Magnetic moments of NaFe2AgF7 (Imma)

The starting structure is that of Na2NiCrF7 (Imma), with Ni replaced by Fe, the Na on one of its sites replaced by Ag, and Cr replaced by Fe.

VASP relaxed the atoms and the lattice in PBE+U, with PBE PAW potentials (F, Na_pv, Fe_pv, Ag), a 520 eV cutoff, Gaussian smearing of 0.05 eV, U = 5.3 eV on Fe d and 4×4×4 k-points along the computed cell's own vectors. r2SCAN was run once at that geometry, with no U, from the same starting spins. The spins are collinear and spin–orbit coupling is left out, so no moment has an orbital part. An atom's moment is the part within a sphere round it, so the atoms' moments needn't add up to the cell's. In a test, such moments on V to Ni lay typically 0.2 to 0.4 μB from measured ordered moments.

Computing times, on virtual CPUs of a shared Intel Xeon server
Method | k-points | Work | Runs | Total CPU time
PBE+U (VASP) | 4×4×4 | 1 cell of 22 atoms, relaxed | 4 | 39 h
r2SCAN (VASP) | 4×4×4 | 1 cell of 22 atoms, fixed geometry | 1 | 2.9 h
A total includes any relaxation, mostly from another method's geometry, and further runs for band edges, spin states, other properties or references, whose cells and meshes can differ.

The PBE+U formation energy is against the pure elements, each relaxed by the same method but with no U on Fe. It includes the fitted corrections of Wang et al. (2021) that the Materials Project uses: −0.462 eV for each F and −2.256 eV for each Fe. In a test on known compounds, such values lay typically 0.05 eV per atom from measured enthalpies, and over 0.18 in one case of ten. It doesn't show whether the crystal is stable against other compounds.

Property | Method and value
Net spin moment of the 22-atom cell | PBE+U gives 18.00 μB, r2SCAN gives 18.00 μB
Formation energy | PBE+U gives −2.465 eV/atom
Volume | PBE+U gives 13.94 Å³ per atom

In PBE+U the state given has parallel spins, and a gap at the computed k-points. Its spins started with sizes of 5 μB on Fe. The crystal was relaxed from a start with parallel spins. No other order was tried, so the true one is left open. The relaxation kept the symmetry of the atoms and their starting spins. Any distortions of under 0.02 Å were then averaged out.

The crystal is orthorhombic, Imma (No. 74), with a = 7.320 Å, b = 10.793 Å, c = 7.762 Å. These and the sites are of the conventional cell, and the computed one has 22 atoms.

Element | Site | Position | Spin moment in PBE+U (μB) | Spin moment in r2SCAN (μB)
F | 8h | 0, 0.0828, 0.2703 | 0.08 | 0.08
F | 4e | 0, 3/4, 0.1438 | 0.06 | 0.10
F | 16j | 0.1970, 0.1131, 0.5618 | 0.09 | 0.11
Na | 4a | 0, 0, 0 | 0.00 | 0.00
Fe | 4b | 0, 0, 1/2 | 4.43 | 4.19
Fe | 4d | 1/4, 1/4, 3/4 | 3.80 | 3.89
Ag | 4c | 1/4, 1/4, 1/4 | 0.01 | 0.01